Computed properties of Cs2AuI3Br2 (P-1)

Cs2AuI3Br2 was modelled from K2AuI5 (C2/m) by replacing 40% of the I by Br in an ordered pattern, then replacing K by Cs.

We optimised the atoms and lattice with plane-wave r2SCAN in VASP, keeping the symmetry. We then ran G0W0@r2SCAN (VASP) on the result. For comparison we relaxed it with PBEsol (VASP).

Computing times, on virtual CPUs of a shared Intel Xeon server
Method | k-points | One run
r2SCAN (VASP) | 4×4×4 | not given
r2SCAN (GPAW) | 4×4×4 | 7.3 min on 4 CPUs
PBEsol (VASP) | 4×4×4 | not given
HSE06 (VASP) | 3×3×3 | not given
LC-ωPBE (VASP) | 2×2×2 | not given
G0W0@r2SCAN (VASP) | 2×2×2 | not given
evGW0@r2SCAN (VASP) | 2×2×2 | not given
One run is the wall time to compute the 8-atom cell from scratch, at fixed geometry with those k-points, plus any analysis of its bands, orbitals and charges, which differs between methods. Semilocal runs correct the energies, forces and stresses of HSE06 (VASP) for a coarse k-mesh, and a single run's time leaves them out.

The G0W0@r2SCAN gap is rough, as its basis and k-mesh aren't fully converged. Spin-orbit coupling is left out of the properties listed below, though the crystal holds I. The formation energy's elemental references include the Br2 molecule and the I2 molecule.

Property | r2SCAN | G0W0@r2SCAN | PBEsol
Band gap (eV) | 0.39 | 0.95 | 0.25
Formation energy (eV/atom) | −1.179 | n/a | −1.080
Volume per atom (Å³) | 44.78 | n/a | 42.95

In r2SCAN the gap is nearly direct; the valence edge is mainly I p; the conduction edge is mainly Au d, I p and Br p. The self-consistent evGW0@r2SCAN in the program VASP gives a band gap of 1.05 eV. LC-ωPBE typically makes a semiconductor's gap 4.5 eV too wide. The hybrid LC-ωPBE in the program VASP disagrees on the band gap, giving 4.36 eV. The machine-learned potential PET-MAD-S 1.6 has no result, as it relaxes the parent to another structure.

data_Cs2AuI3Br2
_symmetry_space_group_name_H-M 'P-1'
_symmetry_Int_Tables_number 2
_cell_length_a 7.356
_cell_length_b 7.724
_cell_length_c 7.937
_cell_angle_alpha 104.95
_cell_angle_beta 117.13
_cell_angle_gamma 102.21
loop_
_atom_site_label
_atom_site_fract_x
_atom_site_fract_y
_atom_site_fract_z
Cs1 0.4402 0.2552 0.7244
I1 0 0.5 0.5
Br1 0.0481 0.8152 0.2197
I2 0.441 0.2058 0.2215
Au1 0 0 0